Relaxed structures: Ca3La3Sn2

Biaxial strain was applied to Ca3La3Sn2 in the (001) plane. Positive strain is tensile. The atoms and the rest of the lattice relaxed, so that the only stress is the imposed one.

Ca3La3Sn2 (Pmmm), -1.5% biaxial strain in the (001) plane, relaxed in PBEsol (GPAW):
{"group": "Pmmm", "cell": {"a": 4.833, "b": 4.89, "c": 10.168}, "sites": [["Ca", "1b", 0.5, 0, 0], ["Ca", "1d", 0.5, 0, 0.5], ["Ca", "1e", 0, 0.5, 0], ["La", "1g", 0, 0.5, 0.5], ["La", "2t", 0.5, 0.5, 0.258], ["Sn", "2q", 0, 0, 0.2492]]}

Ca3La3Sn2 (Pmmm), -3% biaxial strain in the (001) plane, relaxed in PBEsol (GPAW):
{"group": "Pmmm", "cell": {"a": 4.759, "b": 4.816, "c": 10.276}, "sites": [["Ca", "1b", 0.5, 0, 0], ["Ca", "1d", 0.5, 0, 0.5], ["Ca", "1e", 0, 0.5, 0], ["La", "1g", 0, 0.5, 0.5], ["La", "2t", 0.5, 0.5, 0.2573], ["Sn", "2q", 0, 0, 0.2485]]}

Ca3La3Sn2 (Pmmm), -4.5% biaxial strain in the (001) plane, relaxed in PBEsol (GPAW):
{"group": "Pmmm", "cell": {"a": 4.685, "b": 4.741, "c": 10.394}, "sites": [["Ca", "1b", 0.5, 0, 0], ["Ca", "1d", 0.5, 0, 0.5], ["Ca", "1e", 0, 0.5, 0], ["La", "1g", 0, 0.5, 0.5], ["La", "2t", 0.5, 0.5, 0.2565], ["Sn", "2q", 0, 0, 0.2477]]}

Ca3La3Sn2 (Pmmm), -4.5% biaxial strain in the (001) plane, other dimensions held, relaxed in PBEsol (GPAW):
{"group": "Pmmm", "cell": {"a": 4.685, "b": 4.741, "c": 10.07}, "sites": [["Ca", "1b", 0.5, 0, 0], ["Ca", "1d", 0.5, 0, 0.5], ["Ca", "1e", 0, 0.5, 0], ["La", "1g", 0, 0.5, 0.5], ["La", "2t", 0.5, 0.5, 0.2578], ["Sn", "2q", 0, 0, 0.247]]}
